Relaxed structures: Zn5S4Se

In Zn5S4Se, every Zn atom was replaced by Cd or Hg. Each began in the structure of Zn5S4Se, and the atoms and the lattice relaxed within its symmetry.

Zn5S4Se (I-4), relaxed in LDA (CP2K):
{"group": "I-4", "cell": {"a": 8.481, "c": 5.364}, "sites": [["S", "8g", 0.0995, 0.3024, 0.4998], ["Se", "2a", 0, 0, 0], ["Zn", "2d", 0, 0.5, 0.75], ["Zn", "8g", 0.1038, 0.794, 0.2608]]}

Cd5S4Se (I-4), relaxed in LDA (CP2K):
{"group": "I-4", "cell": {"a": 9.244, "c": 5.848}, "sites": [["Cd", "2d", 0, 0.5, 0.75], ["Cd", "8g", 0.1031, 0.7954, 0.2592], ["S", "8g", 0.0997, 0.3022, 0.4998], ["Se", "2a", 0, 0, 0]]}

Hg5S4Se (I-4), relaxed in PBEsol (our DFT code):
{"group": "I-4", "cell": {"a": 9.368, "c": 5.928}, "sites": [["Hg", "2d", 0, 0.5, 0.75], ["Hg", "8g", 0.1039, 0.7957, 0.2613], ["S", "8g", 0.0996, 0.3027, 0.4991], ["Se", "2a", 0, 0, 0]]}
